Relaxed structures: W2Rh4CuNi

In W2Rh4CuNi, every Rh atom was replaced by Co, Ag, Ir or Pt. Each began in the structure of W2Rh4CuNi, and the atoms and the lattice relaxed within its symmetry.

W2Rh4CuNi (P4/nmm), relaxed in r2SCAN (VASP):
{"group": "P4/nmm", "origin": 2, "cell": {"a": 3.854, "c": 14.614}, "sites": [["Cu", "2c", 0.25, 0.25, 0.1254], ["Ni", "2c", 0.25, 0.25, 0.6247], ["Rh", "2a", 0.25, 0.75, 0], ["Rh", "2b", 0.25, 0.75, 0.5], ["Rh", "4f", 0.25, 0.75, 0.2503], ["W", "2c", 0.25, 0.25, 0.3753], ["W", "2c", 0.25, 0.25, 0.8746]]}

W2Rh4CuNi (P4/nmm), relaxed in PBEsol (VASP):
{"group": "P4/nmm", "origin": 2, "cell": {"a": 3.824, "c": 14.615}, "sites": [["Cu", "2c", 0.25, 0.25, 0.1255], ["Ni", "2c", 0.25, 0.25, 0.6246], ["Rh", "2a", 0.25, 0.75, 0], ["Rh", "2b", 0.25, 0.75, 0.5], ["Rh", "4f", 0.25, 0.75, 0.2505], ["W", "2c", 0.25, 0.25, 0.3752], ["W", "2c", 0.25, 0.25, 0.8746]]}

W2Co4CuNi (P4/nmm), relaxed in PBEsol (VASP):
{"group": "P4/nmm", "origin": 2, "cell": {"a": 3.646, "c": 13.769}, "sites": [["Co", "2a", 0.25, 0.75, 0], ["Co", "2b", 0.25, 0.75, 0.5], ["Co", "4f", 0.25, 0.75, 0.25], ["Cu", "2c", 0.25, 0.25, 0.1252], ["Ni", "2c", 0.25, 0.25, 0.6248], ["W", "2c", 0.25, 0.25, 0.3751], ["W", "2c", 0.25, 0.25, 0.8748]]}

W2Ag4CuNi (P4/nmm), relaxed in PBEsol (VASP):
{"group": "P4/nmm", "origin": 2, "cell": {"a": 3.895, "c": 15.634}, "sites": [["Ag", "2a", 0.25, 0.75, 0], ["Ag", "2b", 0.25, 0.75, 0.5], ["Ag", "4f", 0.25, 0.75, 0.2512], ["Cu", "2c", 0.25, 0.25, 0.1253], ["Ni", "2c", 0.25, 0.25, 0.6246], ["W", "2c", 0.25, 0.25, 0.3756], ["W", "2c", 0.25, 0.25, 0.8745]]}

W2Ir4CuNi (P4/nmm), relaxed in PBEsol (VASP):
{"group": "P4/nmm", "origin": 2, "cell": {"a": 3.857, "c": 14.748}, "sites": [["Cu", "2c", 0.25, 0.25, 0.1257], ["Ir", "2a", 0.25, 0.75, 0], ["Ir", "2b", 0.25, 0.75, 0.5], ["Ir", "4f", 0.25, 0.75, 0.251], ["Ni", "2c", 0.25, 0.25, 0.6246], ["W", "2c", 0.25, 0.25, 0.3754], ["W", "2c", 0.25, 0.25, 0.8746]]}

W2Pt4CuNi (P4/nmm), relaxed in PBEsol (VASP):
{"group": "P4/nmm", "origin": 2, "cell": {"a": 3.803, "c": 15.514}, "sites": [["Cu", "2c", 0.25, 0.25, 0.1257], ["Ni", "2c", 0.25, 0.25, 0.6244], ["Pt", "2a", 0.25, 0.75, 0], ["Pt", "2b", 0.25, 0.75, 0.5], ["Pt", "4f", 0.25, 0.75, 0.2519], ["W", "2c", 0.25, 0.25, 0.3758], ["W", "2c", 0.25, 0.25, 0.8744]]}

W2Co4CuNi (P4/nmm), held on the lattice of W2Rh4CuNi, spin-polarized, relaxed in r2SCAN (VASP):
{"group": "P4/nmm", "origin": 2, "cell": {"a": 3.854, "c": 14.614}, "sites": [["Co", "2a", 0.25, 0.75, 0], ["Co", "2b", 0.25, 0.75, 0.5], ["Co", "4f", 0.25, 0.75, 0.2537], ["Cu", "2c", 0.25, 0.25, 0.1288], ["Ni", "2c", 0.25, 0.25, 0.6244], ["W", "2c", 0.25, 0.25, 0.377], ["W", "2c", 0.25, 0.25, 0.867]]}

W2Co4CuNi (P4/nmm), held on the lattice of W2Rh4CuNi, spin-polarized, relaxed in PBEsol (VASP):
{"group": "P4/nmm", "origin": 2, "cell": {"a": 3.824, "c": 14.615}, "sites": [["Co", "2a", 0.25, 0.75, 0], ["Co", "2b", 0.25, 0.75, 0.5], ["Co", "4f", 0.25, 0.75, 0.2502], ["Cu", "2c", 0.25, 0.25, 0.1254], ["Ni", "2c", 0.25, 0.25, 0.6247], ["W", "2c", 0.25, 0.25, 0.3752], ["W", "2c", 0.25, 0.25, 0.8745]]}
